Relaxed structures: Sn2CdS3

The Sn and Cd atoms of Sn2CdS3 were arranged in different patterns on the sites that they share. All patterns used one cell of 12 atoms with 6 of these sites, and the atoms and the lattice relaxed.

Sn2CdS3 (I4/mmm), I4/mmm order, relaxed in r2SCAN:
{"group": "I4/mmm", "cell": {"a": 4.075, "c": 17.159}, "sites": [["Cd", "2a", 0, 0, 0], ["S", "2b", 0, 0, 0.5], ["S", "4e", 0, 0, 0.1508], ["Sn", "4e", 0, 0, 0.3426]]}

Sn2CdS3 (I4/mmm), I4/mmm order, relaxed in r2SCAN+D3(BJ):
{"group": "I4/mmm", "cell": {"a": 4.046, "c": 16.973}, "sites": [["Cd", "2a", 0, 0, 0], ["S", "2b", 0, 0, 0.5], ["S", "4e", 0, 0, 0.1532], ["Sn", "4e", 0, 0, 0.3407]]}

Sn2CdS3 (Cmmm), Cmmm order, unstable to distortion according to a learned potential, relaxed in PBEsol:
{"group": "Cmmm", "cell": {"a": 5.64, "b": 16.833, "c": 5.636}, "sites": [["Cd", "4j", 0, 0.3334, 0.5], ["S", "2a", 0, 0, 0], ["S", "2c", 0, 0.5, 0.5], ["S", "4i", 0, 0.3343, 0], ["S", "4j", 0, 0.1715, 0.5], ["Sn", "2b", 0, 0.5, 0], ["Sn", "2d", 0, 0, 0.5], ["Sn", "4i", 0, 0.1688, 0]]}

Sn2CdS3 (Cmmm), Cmmm order, unstable to distortion according to a learned potential, relaxed in r2SCAN+D3(BJ):
{"group": "Cmmm", "cell": {"a": 5.671, "b": 16.904, "c": 5.669}, "sites": [["Cd", "4j", 0, 0.3333, 0.5], ["S", "2a", 0, 0, 0], ["S", "2c", 0, 0.5, 0.5], ["S", "4i", 0, 0.3341, 0], ["S", "4j", 0, 0.1721, 0.5], ["Sn", "2b", 0, 0.5, 0], ["Sn", "2d", 0, 0, 0.5], ["Sn", "4i", 0, 0.1688, 0]]}
